Relaxed structures: GeSi6C6Sn

In GeSi6C6Sn, every Si atom was replaced by Hf or Pb. Each began in the structure of GeSi6C6Sn, and the atoms and the lattice relaxed within its symmetry.

GeSi6C6Sn (R3m), relaxed in r2SCAN (VASP):
{"group": "R3m", "cell": {"a": 3.219, "c": 57.445}, "sites": [["C", "3a", 0, 0, 0.2855], ["C", "3a", 0, 0, 0.4261], ["C", "3a", 0, 0, 0.5754], ["C", "3a", 0, 0, 0.7049], ["C", "3a", 0, 0, 0.8656], ["C", "3a", 0, 0, 0.9956], ["Ge", "3a", 0, 0, 0.1436], ["Si", "3a", 0, 0, 0.1021], ["Si", "3a", 0, 0, 0.2527], ["Si", "3a", 0, 0, 0.5427], ["Si", "3a", 0, 0, 0.6728], ["Si", "3a", 0, 0, 0.8329], ["Si", "3a", 0, 0, 0.9628], ["Sn", "3a", 0, 0, 0.3872]]}

GeSi6C6Sn (R3m), relaxed in PBEsol (VASP):
{"group": "R3m", "cell": {"a": 3.19, "c": 58.079}, "sites": [["C", "3a", 0, 0, 0.0045], ["C", "3a", 0, 0, 0.1334], ["C", "3a", 0, 0, 0.2956], ["C", "3a", 0, 0, 0.4239], ["C", "3a", 0, 0, 0.575], ["C", "3a", 0, 0, 0.7142], ["Ge", "3a", 0, 0, 0.8576], ["Si", "3a", 0, 0, 0.0371], ["Si", "3a", 0, 0, 0.1657], ["Si", "3a", 0, 0, 0.3275], ["Si", "3a", 0, 0, 0.4564], ["Si", "3a", 0, 0, 0.7467], ["Si", "3a", 0, 0, 0.8991], ["Sn", "3a", 0, 0, 0.6133]]}

GeSi6C6Sn (R3m), relaxed in optB88-vdW (CP2K):
{"group": "R3m", "cell": {"a": 3.243, "c": 57.879}, "sites": [["C", "3a", 0, 0, 0.2855], ["C", "3a", 0, 0, 0.4261], ["C", "3a", 0, 0, 0.5755], ["C", "3a", 0, 0, 0.7048], ["C", "3a", 0, 0, 0.8658], ["C", "3a", 0, 0, 0.9955], ["Ge", "3a", 0, 0, 0.1438], ["Si", "3a", 0, 0, 0.1021], ["Si", "3a", 0, 0, 0.2528], ["Si", "3a", 0, 0, 0.5429], ["Si", "3a", 0, 0, 0.6727], ["Si", "3a", 0, 0, 0.833], ["Si", "3a", 0, 0, 0.9627], ["Sn", "3a", 0, 0, 0.3868]]}

GeHf6C6Sn (R3m), unstable to distortion according to a learned potential, relaxed in PBEsol (VASP):
{"group": "R3m", "cell": {"a": 3.494, "c": 66.51}, "sites": [["C", "3a", 0, 0, 0.0021], ["C", "3a", 0, 0, 0.1336], ["C", "3a", 0, 0, 0.2921], ["C", "3a", 0, 0, 0.4233], ["C", "3a", 0, 0, 0.5809], ["C", "3a", 0, 0, 0.7127], ["Ge", "3a", 0, 0, 0.8628], ["Hf", "3a", 0, 0, 0.0348], ["Hf", "3a", 0, 0, 0.1643], ["Hf", "3a", 0, 0, 0.3249], ["Hf", "3a", 0, 0, 0.4557], ["Hf", "3a", 0, 0, 0.7453], ["Hf", "3a", 0, 0, 0.9034], ["Sn", "3a", 0, 0, 0.6141]]}

GeHf6C6Sn (R3m), unstable to distortion according to a learned potential, relaxed in optB88-vdW (CP2K):
{"group": "R3m", "cell": {"a": 3.534, "c": 67.056}, "sites": [["C", "3a", 0, 0, 0.2873], ["C", "3a", 0, 0, 0.4194], ["C", "3a", 0, 0, 0.5769], ["C", "3a", 0, 0, 0.7074], ["C", "3a", 0, 0, 0.8669], ["C", "3a", 0, 0, 0.9977], ["Ge", "3a", 0, 0, 0.1373], ["Hf", "3a", 0, 0, 0.0967], ["Hf", "3a", 0, 0, 0.2547], ["Hf", "3a", 0, 0, 0.5445], ["Hf", "3a", 0, 0, 0.6746], ["Hf", "3a", 0, 0, 0.8362], ["Hf", "3a", 0, 0, 0.9649], ["Sn", "3a", 0, 0, 0.3856]]}

GePb6C6Sn (R3m), unstable to distortion according to a learned potential, relaxed in PBEsol (VASP):
{"group": "R3m", "cell": {"a": 3.667, "c": 70.806}, "sites": [["C", "3a", 0, 0, 0.2883], ["C", "3a", 0, 0, 0.4155], ["C", "3a", 0, 0, 0.5784], ["C", "3a", 0, 0, 0.7086], ["C", "3a", 0, 0, 0.868], ["C", "3a", 0, 0, 0.9983], ["Ge", "3a", 0, 0, 0.1344], ["Pb", "3a", 0, 0, 0.0942], ["Pb", "3a", 0, 0, 0.2561], ["Pb", "3a", 0, 0, 0.5459], ["Pb", "3a", 0, 0, 0.6762], ["Pb", "3a", 0, 0, 0.8348], ["Pb", "3a", 0, 0, 0.9662], ["Sn", "3a", 0, 0, 0.385]]}

GePb6C6Sn (R3m), unstable to distortion according to a learned potential, relaxed in optB88-vdW (CP2K):
{"group": "R3m", "cell": {"a": 3.744, "c": 74.569}, "sites": [["C", "3a", 0, 0, 0.289], ["C", "3a", 0, 0, 0.4126], ["C", "3a", 0, 0, 0.5802], ["C", "3a", 0, 0, 0.7071], ["C", "3a", 0, 0, 0.8708], ["C", "3a", 0, 0, 0.9979], ["Ge", "3a", 0, 0, 0.1303], ["Pb", "3a", 0, 0, 0.0917], ["Pb", "3a", 0, 0, 0.2576], ["Pb", "3a", 0, 0, 0.5485], ["Pb", "3a", 0, 0, 0.6755], ["Pb", "3a", 0, 0, 0.8388], ["Pb", "3a", 0, 0, 0.9666], ["Sn", "3a", 0, 0, 0.3833]]}
